Relaxed structures: SiGe

Biaxial strain was applied to SiGe in the (0001) plane. Positive strain is tensile. Indices refer to the conventional cell of the ordered crystal (R3m). On the cubic axes of the simpler crystal in which Si and Ge aren't told apart, (0001) is of the type {111}. The atoms and the rest of the lattice relaxed, so that the only stress is the imposed one.

SiGe (R3m), +0.8% biaxial strain in the (0001) plane, relaxed in PBEsol (GPAW):
{"group": "R3m", "cell": {"a": 7.919, "c": 9.598}, "sites": [["Ge", "3a", 0, 0, 0.2521], ["Ge", "9b", 0.0039, 0.502, 0.4996], ["Si", "3a", 0, 0, 0.5031], ["Si", "9b", 0.0039, 0.502, 0.2487]]}

SiGe (R3m), +1.6% biaxial strain in the (0001) plane, relaxed in PBEsol (GPAW):
{"group": "R3m", "cell": {"a": 7.981, "c": 9.567}, "sites": [["Ge", "3a", 0, 0, 0.2514], ["Ge", "9b", 0.004, 0.502, 0.5001], ["Si", "3a", 0, 0, 0.5034], ["Si", "9b", 0.0041, 0.502, 0.2483]]}

SiGe (R3m), +2.4% biaxial strain in the (0001) plane, relaxed in PBEsol (GPAW):
{"group": "R3m", "cell": {"a": 8.044, "c": 9.537}, "sites": [["Ge", "3a", 0, 0, 0.2508], ["Ge", "9b", 0.0041, 0.5021, 0.5006], ["Si", "3a", 0, 0, 0.5037], ["Si", "9b", 0.0041, 0.5021, 0.2479]]}

SiGe (R3m), +2.4% biaxial strain in the (0001) plane, other dimensions held, relaxed in PBEsol (GPAW):
{"group": "R3m", "cell": {"a": 8.044, "c": 9.63}, "sites": [["Ge", "3a", 0, 0, 0.2514], ["Ge", "9b", 0.004, 0.502, 0.5001], ["Si", "3a", 0, 0, 0.5034], ["Si", "9b", 0.004, 0.502, 0.2483]]}
